ZrTa2AlC2 (P63mc)

The starting structure is that of Ta3AlC2 (P6_3/mmc), with 1/3 of the Ta replaced by Zr in one ordered arrangement.

The geometry is from r2SCAN (our DFT code, 500 eV cutoff) under symmetry constraints. Values from PBEsol (our DFT code) follow a separate relaxation.

Computing times, on virtual CPUs of a shared Intel Xeon server
Method | k-points | One run
r2SCAN (our DFT code) | 12×12×2 | 2.4 min on 1 CPU
PBEsol (our DFT code) | 12×12×2 | 92 s on 1 CPU
r2SCAN-L (VASP) | 12×12×2 | not given
SCAN (VASP) | 12×12×2 | not given
HSE06 (our DFT code) | 11×11×2 | 2 min on 6 CPUs
HISS (our DFT code) | 11×11×2 | 2.4 min on 6 CPUs
One run is the wall time to compute the 12-atom cell from scratch, at fixed geometry with those k-points, plus any analysis of its bands, orbitals and charges, which differs between methods.

The formation energy's elemental references include diamond-cubic C. The resistivity is only the part that phonons cause in a perfect, ordered crystal, by the Boltzmann equation with harmonic phonons and no thermal expansion. In tests, half of 74 compounds measured 1.1 to 2 times r2SCAN's value, or 1.2 to 2.1 times PBEsol's, in part from their defects. A quarter measured more, carbides often several times as much, and a few about a third less than was computed. Spin-orbit coupling is left out, and can matter with Ta: in tests with Ta, W, Re, Ir and Pt, leaving it out put the resistivity 4 to 36% low. The mean over directions is the inverse of the mean conductivity, and is near a polycrystal's value.

{"space_group": "P63mc (No. 186)", "abc_angstrom": [3.183, 3.183, 19.244], "angles": [90, 90, 120], "sites": [["C", "2b", 0.6667, 0.3333, 0.4301], ["C", "2b", 0.6667, 0.3333, 0.0644], ["Al", "2a", 0, 0, 0.2549], ["Zr", "2b", 0.3333, 0.6667, 0.1324], ["Ta", "2b", 0.3333, 0.6667, 0.3701], ["Ta", "2a", 0, 0, 0.4981]]}

Formation energy (eV/atom): r2SCAN gives −0.747, PBEsol gives −0.701
Volume per atom (Å³): r2SCAN gives 14.07, PBEsol gives 13.86
Resistivity from phonons at 300 K (mean over directions), in μΩ cm: r2SCAN gives 29.8, PBEsol gives 25.3
Bulk modulus (GPa): PBEsol gives 198

It has no band gap in r2SCAN, and the states at the Fermi level are mainly Ta d and Zr d. It has none in HSE06 or HISS either.

At 0 K, r2SCAN finds no imaginary vibration in a supercell of 600 atoms.